Relaxed structures: Ba2ZrPbO6

In Ba2ZrPbO6, one Ba atom in 8 was replaced by Ca or Rb. All runs used one cell of 40 atoms, in which the atoms and the lattice relaxed.

Ca substituting for Ba in Ba2ZrPbO6 (Fm-3m), 1 in 8, relaxed in PBEsol (VASP):
{"group": "P-43m", "cell": {"a": 8.428}, "sites": [["Ba", "1b", 0.5, 0.5, 0.5], ["Ba", "3c", 0, 0.5, 0.5], ["Ba", "3d", 0, 0, 0.5], ["Ca", "1a", 0, 0, 0], ["O", "12i", 0.0042, 0.2468, 0.7532], ["O", "12i", 0.2491, 0.2491, 0.5053], ["Pb", "4e", 0.2497, 0.2497, 0.2497], ["Zr", "4e", 0.2483, 0.2483, 0.7517]]}

Rb substituting for Ba in Ba2ZrPbO6 (Fm-3m), 1 in 8, relaxed in PBEsol (VASP):
{"group": "P-43m", "cell": {"a": 8.457}, "sites": [["Ba", "1b", 0.5, 0.5, 0.5], ["Ba", "3c", 0, 0.5, 0.5], ["Ba", "3d", 0, 0, 0.5], ["O", "12i", 0.0054, 0.257, 0.743], ["O", "12i", 0.2516, 0.2516, 0.5046], ["Pb", "4e", 0.249, 0.249, 0.249], ["Rb", "1a", 0, 0, 0], ["Zr", "4e", 0.2498, 0.2498, 0.7502]]}

Rb substituting for Ba in Ba2ZrPbO6 (Fm-3m), 1 in 8, relaxed in TPSS (VASP):
{"group": "P-43m", "cell": {"a": 8.53}, "sites": [["Ba", "1b", 0.5, 0.5, 0.5], ["Ba", "3c", 0, 0.5, 0.5], ["Ba", "3d", 0, 0, 0.5], ["O", "12i", 0.0057, 0.2571, 0.7429], ["O", "12i", 0.2516, 0.2516, 0.5048], ["Pb", "4e", 0.2491, 0.2491, 0.2491], ["Rb", "1a", 0, 0, 0], ["Zr", "4e", 0.2498, 0.2498, 0.7502]]}
